Computed properties of Pd4Se7S (R3)

This crystal was derived from PdSe2 (Pbca) by replacing 12.5% of the Se by S in an ordered pattern.

How was it computed?
The geometry is from PBE (VASP, 450 eV cutoff) under symmetry constraints. Values from the machine-learned potential PET-OMat-S follow a separate relaxation.

Computing times, on virtual CPUs of a shared server
Method | k-points | One run
PBE (VASP) | 5×5×5 | 2.4 min on 1 CPU
r2SCAN (VASP) | 5×5×5 | 2.7 min on 2 CPUs
PET-OMat-S | n/a | under 1 s on 1 CPU
One run is the wall time to compute the 12-atom cell from scratch, at fixed geometry with those k-points, plus any analysis of its bands, orbitals and charges, which differs between methods.

The density of states is a broadened average over interpolated bands, and can be 20% or more from the value at the Fermi level itself. The formation energy's elemental references include the S8 molecule. The k-mesh alone can make changes of about 3% in the density of states, so its trend here is hardly resolved.

What does the calculation predict?
Property | PBE | PET-OMat-S
Formation energy (eV/atom) | −0.243 | −0.256
Volume per atom (Å³) | 20.18 | 20.28
Bulk modulus (GPa) | n/a | 79
Density of states within 0.4 eV of E_F (states/eV per atom) | 0.57 | n/a

It has no band gap in PBE, and the states at the Fermi level are mainly Pd d and Se p.

What is known of its stability?
At 0 K, PET-OMat-S finds no imaginary vibration at the zone centre.

Where are the atoms?
{"space_group": "R3 (No. 146, hexagonal axes)", "abc_angstrom": [8.821, 8.821, 10.782], "angles": [90, 90, 120], "sites": [["S", "3a", 0, 0, 0.6047], ["Se", "9b", 0.2591, 0.2419, 0.1297], ["Se", "9b", 0.4087, 0.0913, 0.2041], ["Se", "3a", 0, 0, 0.3946], ["Pd", "9b", 0.1701, 0.3394, 0.3328], ["Pd", "3a", 0, 0, 0.0009]]}